Relaxed structures: SnF2

Films of SnF2 with (001) faces were cut to different thicknesses. Each has the bulk's composition, and bare surfaces. The in-plane lattice was held at the bulk's, and all atoms relaxed.

The (001) surface of SnF2 (P41212), 6.4 Å film, relaxed in PBE:
9
Lattice="5.2868 0 0 0 5.2868 0 0 0 18.6961" pbc="T T F"
F 2.715 1.755 7.387
Sn 3.675 5.166 7.49
F 0.443 4.119 7.9
F 4.676 1.072 9.183
Sn 1.272 2.693 9.348
F 2.893 4.576 9.513
F 5.133 3.522 10.796
Sn 4.086 0.29 11.206
F 2.21 1.25 11.309

The (001) surface of SnF2 (P41212), 10.7 Å film, relaxed in PBE:
15
Lattice="5.2868 0 0 0 5.2868 0 0 0 22.9877" pbc="T T F"
Sn 4.083 0.215 7.321
F 0.496 3.993 7.731
F 2.656 1.98 7.75
F 5.256 1.289 8.672
F 3.207 4.69 9.06
Sn 1.45 2.866 9.27
F 3.855 3.087 11.408
Sn 3.824 5.146 11.494
F 1.765 5.177 11.58
Sn 1.544 2.772 13.718
F 3.368 4.529 13.927
F 5.254 1.291 14.316
F 0.659 3.977 15.237
F 2.671 1.818 15.257
Sn 4.18 0.118 15.666

The (001) surface of SnF2 (P41212), 15.0 Å film, relaxed in PBE:
21
Lattice="5.2868 0 0 0 5.2868 0 0 0 27.2792" pbc="T T F"
F 2.515 1.805 7.529
Sn 3.931 0.176 7.6
F 0.696 4.193 8.107
F 5.014 1.56 8.794
Sn 1.496 2.761 9.398
F 3.167 4.943 9.592
F 0.063 3.69 10.997
Sn 4.164 0.108 11.614
F 2.011 1.169 12.242
F 3.22 3.918 12.811
Sn 1.357 2.608 13.64
F 0.047 0.745 14.468
F 2.796 1.955 15.037
Sn 3.857 5.088 15.665
F 0.276 3.902 16.282
F 4.309 0.798 17.688
Sn 1.205 2.469 17.882
F 2.405 4.238 18.485
F 5.059 3.269 19.173
Sn 3.789 0.034 19.679
F 2.16 1.45 19.75

The (001) surface of SnF2 (P41212), 19.3 Å film, relaxed in PBE:
27
Lattice="5.2868 0 0 0 5.2868 0 0 0 31.5708" pbc="T T F"
Sn 5.029 4.595 7.208
F 3.456 0.974 7.476
F 1.359 3.008 7.651
F 0.746 0.357 8.723
F 3.992 3.677 8.791
Sn 2.445 1.919 9.086
F 0.879 3.255 11.569
Sn 4.787 4.833 11.782
F 3.533 3.019 12.189
F 1.813 0.624 12.484
Sn 1.909 2.471 13.462
F 4.97 4.644 13.897
F 3.709 1.616 14.87
Sn 3.697 5.018 15.785
F 0.294 5.031 16.701
F 3.323 1.005 17.674
Sn 1.149 3.231 18.109
F 4.589 3.134 19.087
F 1.697 4.854 19.382
Sn 3.511 0.821 19.789
F 1.933 2.201 20.002
Sn 0.597 3.766 22.485
F 2.355 0.027 22.78
F 4.322 2.068 22.847
F 1.686 2.68 23.92
F 4.939 4.777 24.094
Sn 3.273 1.063 24.363
